Relaxed structures: Ca2PdH4

Films of Ca2PdH4 with (100) faces were cut to different thicknesses. Each has the bulk's composition, and bare surfaces. Indices refer to the conventional cell of the ordered crystal (I4/mmm). The in-plane lattice was held at the bulk's, and all atoms relaxed.

The (100) surface of Ca2PdH4 (I4/mmm), 3.5 Å film, relaxed in r2SCAN (VASP):
14
Lattice="3.5466 0 0 0 13.8277 0 0 0 14.7551" pbc="T T F"
H 1.773 5.249 5.328
H 1.773 8.579 5.328
Pd 1.773 6.914 5.387
H 0 2.627 6.732
Ca 0 4.917 6.738
Ca 0 8.911 6.738
H 0 11.201 6.732
Ca 1.773 1.997 8.018
H 1.773 4.287 8.023
H 1.773 9.54 8.023
Ca 1.773 11.831 8.018
Pd 0 0 9.368
H 0 1.665 9.428
H 0 12.163 9.428

The (100) surface of Ca2PdH4 (I4/mmm), 3.5 Å film, relaxed in PBEsol (GPAW):
14
Lattice="3.5065 0 0 0 13.5724 0 0 0 14.7551" pbc="T T F"
H 1.753 5.124 5.278
Pd 1.753 6.786 5.348
H 1.753 8.448 5.278
Ca 0 4.828 6.707
Ca 0 8.745 6.707
H 0 2.559 6.763
H 0 11.013 6.763
Ca 1.753 1.959 8.048
H 1.753 4.227 7.992
H 1.753 9.345 7.992
Ca 1.753 11.614 8.048
Pd 0 0 9.407
H 0 1.662 9.478
H 0 11.91 9.478

The (100) surface of Ca2PdH4 (I4/mmm), 5.3 Å film, relaxed in r2SCAN (VASP):
21
Lattice="3.5466 0 0 0 13.8277 0 0 0 16.5103" pbc="T T F"
H 0 3.144 6.075
H 0 10.684 6.075
Ca 1.773 2.036 6.544
Ca 1.773 11.792 6.544
H 1.773 5.264 6.805
H 1.773 8.564 6.805
Pd 1.773 6.914 6.894
Pd 0 0 8.255
H 0 1.643 8.255
H 1.773 3.343 8.255
Ca 0 4.793 8.255
Ca 0 9.034 8.255
H 1.773 10.485 8.255
H 0 12.185 8.255
Pd 1.773 6.914 9.616
H 1.773 5.264 9.705
H 1.773 8.564 9.705
Ca 1.773 2.036 9.966
Ca 1.773 11.792 9.966
H 0 3.144 10.436
H 0 10.684 10.436

The (100) surface of Ca2PdH4 (I4/mmm), 5.3 Å film, relaxed in PBEsol (GPAW):
21
Lattice="3.5065 0 0 0 13.5724 0 0 0 16.5103" pbc="T T F"
H 0 3.154 6.159
H 0 10.418 6.159
Ca 1.753 2.004 6.555
Ca 1.753 11.568 6.555
H 1.753 5.135 6.797
H 1.753 8.437 6.797
Pd 1.753 6.786 6.901
Pd 0 0 8.255
H 0 1.649 8.255
H 1.753 3.282 8.255
Ca 0 4.696 8.255
Ca 0 8.876 8.255
H 1.753 10.291 8.255
H 0 11.923 8.255
Pd 1.753 6.786 9.609
H 1.753 5.135 9.713
H 1.753 8.437 9.713
Ca 1.753 2.004 9.955
Ca 1.753 11.568 9.955
H 0 3.154 10.351
H 0 10.418 10.351

The (100) surface of Ca2PdH4 (I4/mmm), 7.0 Å film, relaxed in r2SCAN (VASP):
28
Lattice="3.5466 0 0 0 13.8277 0 0 0 18.2654" pbc="T T F"
H 0 2.998 6.118
H 0 10.829 6.118
Ca 1.773 1.905 6.737
H 1.773 5.264 6.73
H 1.773 8.564 6.73
Ca 1.773 11.923 6.737
Pd 1.773 6.914 6.851
Ca 0 4.739 8.018
Ca 0 9.088 8.018
H 1.773 3.354 8.272
H 1.773 10.474 8.272
H 0 1.647 8.413
H 0 12.18 8.413
Pd 0 0 8.468
Pd 1.773 6.914 9.797
H 1.773 5.267 9.852
H 1.773 8.561 9.852
H 0 3.56 9.994
H 0 10.268 9.994
Ca 1.773 2.174 10.247
Ca 1.773 11.653 10.247
Pd 0 0 11.414
H 0 1.65 11.536
Ca 0 5.009 11.528
Ca 0 8.819 11.528
H 0 12.178 11.536
H 1.773 3.916 12.147
H 1.773 9.912 12.147

The (100) surface of Ca2PdH4 (I4/mmm), 7.0 Å film, relaxed in PBEsol (GPAW):
28
Lattice="3.5065 0 0 0 13.5724 0 0 0 18.2654" pbc="T T F"
H 0 2.989 6.18
H 0 10.583 6.18
H 1.753 5.135 6.704
H 1.753 8.437 6.704
Ca 1.753 1.875 6.759
Pd 1.753 6.786 6.839
Ca 1.753 11.698 6.759
Ca 0 4.665 8.038
Ca 0 8.907 8.038
H 1.753 3.303 8.298
H 1.753 10.27 8.298
H 0 1.655 8.436
H 0 11.918 8.436
Pd 0 0 8.492
H 1.753 5.131 9.829
Pd 1.753 6.786 9.774
H 1.753 8.441 9.829
H 0 3.484 9.967
H 0 10.089 9.967
Ca 1.753 2.121 10.227
Ca 1.753 11.452 10.227
Pd 0 0 11.427
Ca 0 4.912 11.507
Ca 0 8.661 11.507
H 0 1.651 11.562
H 0 11.921 11.562
H 1.753 3.797 12.085
H 1.753 9.775 12.085

The (100) surface of Ca2PdH4 (I4/mmm), 8.8 Å film, relaxed in r2SCAN (VASP):
35
Lattice="3.5466 0 0 0 13.8277 0 0 0 20.0205" pbc="T T F"
H 0 3.112 6.032
H 0 10.716 6.032
Ca 1.773 2.016 6.561
Ca 1.773 11.811 6.561
H 1.773 5.273 6.867
H 1.773 8.554 6.867
Pd 1.773 6.914 7.009
H 1.773 3.365 8.209
Ca 0 4.789 8.196
Ca 0 9.039 8.196
H 1.773 10.463 8.209
Pd 0 0 8.274
H 0 1.646 8.265
H 0 12.181 8.265
Ca 1.773 2.075 10.01
H 0 3.439 10.01
H 1.773 5.255 10.01
Pd 1.773 6.914 10.01
H 1.773 8.573 10.01
H 0 10.388 10.01
Ca 1.773 11.752 10.01
Pd 0 0 11.746
H 0 1.646 11.755
H 1.773 3.365 11.812
Ca 0 4.789 11.825
Ca 0 9.039 11.825
H 1.773 10.463 11.812
H 0 12.181 11.755
Pd 1.773 6.914 13.011
H 1.773 5.273 13.153
H 1.773 8.554 13.153
Ca 1.773 2.016 13.46
Ca 1.773 11.811 13.46
H 0 3.112 13.989
H 0 10.716 13.989

The (100) surface of Ca2PdH4 (I4/mmm), 8.8 Å film, relaxed in PBEsol (GPAW):
35
Lattice="3.5065 0 0 0 13.5724 0 0 0 20.0205" pbc="T T F"
H 0 3.138 6.147
H 0 10.434 6.147
Ca 1.753 1.994 6.592
Ca 1.753 11.579 6.592
H 1.753 5.144 6.844
H 1.753 8.429 6.844
Pd 1.753 6.786 6.997
H 1.753 3.311 8.242
Ca 0 4.704 8.214
Ca 0 8.869 8.214
H 1.753 10.262 8.242
Pd 0 0 8.282
H 0 1.654 8.276
H 0 11.919 8.276
Ca 1.753 2.014 10.01
H 0 3.369 10.01
H 1.753 5.123 10.01
Pd 1.753 6.786 10.01
H 1.753 8.45 10.01
H 0 10.203 10.01
Ca 1.753 11.558 10.01
Pd 0 0 11.739
H 0 1.654 11.745
H 0 11.919 11.745
H 1.753 3.311 11.778
Ca 0 4.704 11.806
Ca 0 8.869 11.806
H 1.753 10.262 11.778
Pd 1.753 6.786 13.023
H 1.753 5.144 13.177
H 1.753 8.429 13.177
Ca 1.753 1.994 13.429
Ca 1.753 11.579 13.429
H 0 3.138 13.874
H 0 10.434 13.874
